Relaxed structures: HfSSe

In HfSSe, one S atom in 9 was replaced by Cl, As or Br. All runs used one cell of 27 atoms, in which the atoms and the lattice relaxed.

Cl substituting for S in HfSSe (P3m1), 1 in 9, spin-polarized, relaxed in PBE+D3(BJ) (VASP):
{"group": "R3m", "cell": {"a": 10.933, "c": 17.88}, "sites": [["Cl", "3a", 0, 0, 0.2496], ["Hf", "9b", 0.2169, 0.4339, 0.0007], ["Hf", "9b", 0.2215, 0.1108, 0.6627], ["Hf", "9b", 0.2216, 0.4433, 0.6594], ["S", "3a", 0, 0, 0.5831], ["S", "3a", 0, 0, 0.9145], ["S", "18c", 0.0032, 0.3358, 0.9164], ["Se", "9b", 0.1088, 0.2176, 0.0879], ["Se", "9b", 0.1098, 0.5549, 0.4201], ["Se", "9b", 0.1105, 0.2211, 0.4207]]}

As substituting for S in HfSSe (P3m1), 1 in 9, relaxed in PBE+D3(BJ) (VASP):
{"group": "R3m", "cell": {"a": 10.959, "c": 17.641}, "sites": [["As", "3a", 0, 0, 0.2378], ["Hf", "9b", 0.2219, 0.4439, 0.6624], ["Hf", "9b", 0.222, 0.111, 0.3292], ["Hf", "9b", 0.2222, 0.1111, 0.6627], ["S", "3a", 0, 0, 0.5832], ["S", "3a", 0, 0, 0.9169], ["S", "18c", 0.0007, 0.3326, 0.5832], ["Se", "9b", 0.1104, 0.2207, 0.0891], ["Se", "9b", 0.1111, 0.5555, 0.0885], ["Se", "9b", 0.1111, 0.5555, 0.4224]]}

Br substituting for S in HfSSe (P3m1), 1 in 9, spin-polarized, relaxed in PBE+D3(BJ) (VASP):
{"group": "R3m", "cell": {"a": 10.955, "c": 17.994}, "sites": [["Br", "3a", 0, 0, 0.2409], ["Hf", "9b", 0.2164, 0.4327, 0.0009], ["Hf", "9b", 0.2214, 0.1107, 0.6631], ["Hf", "9b", 0.2216, 0.4432, 0.6599], ["S", "3a", 0, 0, 0.5842], ["S", "3a", 0, 0, 0.9157], ["S", "18c", 0.0021, 0.335, 0.9174], ["Se", "9b", 0.1088, 0.2177, 0.0876], ["Se", "9b", 0.1099, 0.5549, 0.4201], ["Se", "9b", 0.1103, 0.2206, 0.42]]}
